Relaxed structures: Co2Pt3Cu

Films of Co2Pt3Cu with (101) faces were cut to different thicknesses. Each has the bulk's composition, and bare surfaces. Indices refer to the conventional cell of the ordered crystal (P4/mmm). On the tetragonal axes of the simpler crystal in which Co and Cu aren't told apart, (101) is of the type {301}. The in-plane lattice was held at the bulk's, and all atoms relaxed.

Co2Pt3Cu (P4/mmm), spin-polarized, relaxed in r2SCAN:
{"group": "P4/mmm", "cell": {"a": 2.704, "c": 10.979}, "sites": [["Co", "2g", 0, 0, 0.1687], ["Cu", "1b", 0, 0, 0.5], ["Pt", "1c", 0.5, 0.5, 0], ["Pt", "2h", 0.5, 0.5, 0.3316]]}

The (101) surface of Co2Pt3Cu (P4/mmm), 5.2 Å film, spin-polarized, relaxed in r2SCAN:
12
Lattice="11.3087 0 0 0 2.7043 0 0 0 17.3362" pbc="T T F"
Co 1.664 0 6.672
Pt 10.743 1.352 6.802
Pt 7.947 1.352 7.056
Cu 5.686 0 7.429
Pt 3.485 1.352 7.785
Co 9.382 0 8.63
Co 0.628 0 8.706
Pt 6.525 1.352 9.551
Cu 4.324 0 9.907
Pt 2.063 1.352 10.28
Pt 10.575 1.352 10.534
Co 8.346 0 10.664

The (101) surface of Co2Pt3Cu (P4/mmm), 5.2 Å film, spin-polarized, relaxed in PBEsol:
12
Lattice="11.203 0 0 0 2.6846 0 0 0 17.3362" pbc="T T F"
Co 1.581 0 6.694
Pt 10.603 1.342 6.786
Pt 7.861 1.342 7.134
Cu 5.601 0 7.464
Pt 3.407 1.342 7.779
Co 0.578 0 8.679
Co 9.339 0 8.657
Pt 6.51 1.342 9.558
Cu 4.315 0 9.872
Pt 2.056 1.342 10.202
Co 8.335 0 10.642
Pt 10.516 1.342 10.55

The (101) surface of Co2Pt3Cu (P4/mmm), 7.8 Å film, spin-polarized, relaxed in r2SCAN:
18
Lattice="11.3087 0 0 0 2.7043 0 0 0 19.9427" pbc="T T F"
Pt 7.451 1.352 6.583
Co 1.692 0 6.717
Cu 5.333 0 7.317
Pt 10.94 1.352 7.34
Pt 3.286 1.352 8.141
Co 8.845 0 8.278
Co 1.13 0 9.045
Pt 6.784 1.352 9.152
Cu 4.68 0 9.971
Pt 10.335 1.352 9.971
Pt 2.577 1.352 10.791
Co 8.231 0 10.897
Co 0.515 0 11.665
Pt 6.075 1.352 11.802
Cu 4.027 0 12.626
Pt 9.729 1.352 12.603
Co 7.669 0 13.226
Pt 1.91 1.352 13.36

The (101) surface of Co2Pt3Cu (P4/mmm), 7.8 Å film, spin-polarized, relaxed in PBEsol:
18
Lattice="11.203 0 0 0 2.6846 0 0 0 19.9427" pbc="T T F"
Pt 7.409 1.342 6.611
Co 1.656 0 6.715
Cu 5.305 0 7.36
Pt 10.835 1.342 7.358
Pt 3.238 1.342 8.123
Co 8.781 0 8.276
Co 1.125 0 9.034
Pt 6.757 1.342 9.184
Cu 4.636 0 9.971
Pt 10.238 1.342 9.971
Pt 2.516 1.342 10.759
Co 8.148 0 10.909
Co 0.491 0 11.667
Pt 6.035 1.342 11.82
Cu 3.968 0 12.582
Pt 9.641 1.342 12.585
Co 7.617 0 13.228
Pt 1.864 1.342 13.332

The (101) surface of Co2Pt3Cu (P4/mmm), 10.4 Å film, spin-polarized, relaxed in r2SCAN:
24
Lattice="11.3087 0 0 0 2.7043 0 0 0 22.5491" pbc="T T F"
Pt 7.451 1.352 6.57
Co 1.661 0 6.752
Cu 5.323 0 7.289
Pt 10.908 1.352 7.358
Pt 3.281 1.352 8.121
Co 8.821 0 8.294
Co 1.116 0 9.075
Pt 6.743 1.352 9.126
Cu 4.655 0 9.966
Pt 10.325 1.352 9.99
Co 8.189 0 10.85
Pt 2.569 1.352 10.815
Co 0.523 0 11.699
Pt 6.142 1.352 11.734
Cu 4.056 0 12.584
Pt 9.695 1.352 12.559
Pt 1.968 1.352 13.423
Co 7.595 0 13.474
Co 11.199 0 14.255
Pt 5.43 1.352 14.428
Pt 9.112 1.352 15.191
Cu 3.388 0 15.26
Co 7.05 0 15.797
Pt 1.26 1.352 15.979
